Ba4Hg3Ga (Pmm2)

This crystal was built from Sr4Zn3Ga (Pmm2) by replacing Zn by Hg, then replacing Sr by Ba.

How was it computed?
We optimised the atoms and lattice with plane-wave r2SCAN in our DFT code, keeping the symmetry. For comparison we relaxed it with the hybrid HSE06 (our DFT code), PBEsol (our DFT code) and the machine-learned potential PET-OMat-S.

Computing times, on virtual CPUs of a shared AMD EPYC server
Method | k-points | One run
r2SCAN (our DFT code) | 8×9×3 | 3.4 min on 1 CPU
r2SCAN (VASP) | 8×9×3 | not given
PBEsol (our DFT code) | 8×9×3 | 2.1 min on 1 CPU
rMS-RPBEl (VASP) | 8×9×3 | not given
r2SCAN+D3(BJ)-ATM (our DFT code) | 8×9×3 | 1.8 min on 1 CPU
HSE06 (our DFT code) | 8×9×3 | 88 s on 12 CPUs
HSE03 (our DFT code) | 8×9×3 | 91 s on 12 CPUs
PET-OMat-S | n/a | under 1 s on 1 CPU
One run is the wall time to compute the 8-atom cell from scratch, at fixed geometry with those k-points, plus any analysis of its bands, orbitals and charges, which differs between methods.

HSE06 tends to make a metal's bands too wide and its moments too large, so a GGA is often nearer to measurement. The density of states is a broadened average over interpolated bands, and can be 20% or more from the value at the Fermi level itself. The k-mesh alone can make changes of about 3% in the density of states, so its trend here is hardly resolved.

What does the calculation predict?
Property | Method and value
Formation energy (eV/atom) | r2SCAN gives −0.504, HSE06 gives −0.458, PBEsol gives −0.476, PET-OMat-S gives −0.433
Volume per atom (Å³) | r2SCAN gives 37.27, HSE06 gives 38.15, PBEsol gives 35.23, PET-OMat-S gives 38.71
Bulk modulus (GPa) | PET-OMat-S gives 21
Density of states within 0.4 eV of E_F (states/eV per atom) | r2SCAN gives 0.84, HSE06 gives 0.77, PBEsol gives 0.86

It has no band gap in r2SCAN, and the states at the Fermi level are mainly Ba d, Ga p and Hg p. It has none in HSE06 or HSE03 either.

What is known of its stability?
At 0 K, PET-OMat-S finds no imaginary vibration in a supercell of 64 atoms.

Where are the atoms?
data_Ba4Hg3Ga
_symmetry_space_group_name_H-M 'Pmm2'
_symmetry_Int_Tables_number 25
_cell_length_a 4.372
_cell_length_b 5.351
_cell_length_c 12.744
_cell_angle_alpha 90
_cell_angle_beta 90
_cell_angle_gamma 90
loop_
_atom_site_label
_atom_site_fract_x
_atom_site_fract_y
_atom_site_fract_z
Hg1 0 0 0.2808
Hg2 0.5 0 0.7824
Hg3 0 0.5 0.4352
Ga1 0.5 0.5 0.9343
Ba1 0 0 0.9951
Ba2 0.5 0 0.4952
Ba3 0 0.5 0.7244
Ba4 0.5 0.5 0.2175